Computed properties of CoPtAl (P3m1)

This crystal was derived from CoPtNi (P3m1; itself made from Ni by substitution) by replacing Ni by Al.

Method
Structure relaxed by PBEsol in the program VASP. Relaxed separately: the machine-learned potential PET-OMat-S.

Computing times, on virtual CPUs of a shared server
Method | k-points | One run
PBEsol (VASP) | 17×17×6 | 3.5 min on 2 CPUs
PET-OMat-S | n/a | under 1 s on 1 CPU
One run is the wall time to compute the 3-atom cell from scratch, at fixed geometry with those k-points, plus any analysis of its bands, orbitals and charges, which differs between methods.

The density of states is a broadened average over interpolated bands, and can be 20% or more from the value at the Fermi level itself. The Fermi velocity is from interpolated bands, which at times puts it 10 to 20% too low. The spins were started parallel, and another order may lie lower.

Structure
The crystal is trigonal, P3m1 (No. 156), with a = 2.738 Å, c = 6.031 Å. Its sites are Co 1c (2/3, 1/3, 0.315); Al 1a (0, 0, 0.014); Pt 1b (1/3, 2/3, 0.670).

Properties
Property | PBEsol | PET-OMat-S
Formation energy (eV/atom) | −0.319 | −0.325
Spin moment per atom (μB) | 0.17 | n/a
Volume per atom (Å³) | 13.05 | 13.58
Bulk modulus (GPa) | n/a | 163
Density of states at E_F (states/eV per atom) | 0.84 | n/a
Mean Fermi velocity (10⁵ m/s) | 3.2 | n/a

It has no band gap in PBEsol, and the states at the Fermi level are mainly Co d and Pt d.

Stability
At 0 K, PET-OMat-S finds no imaginary vibration in a supercell of 12 atoms.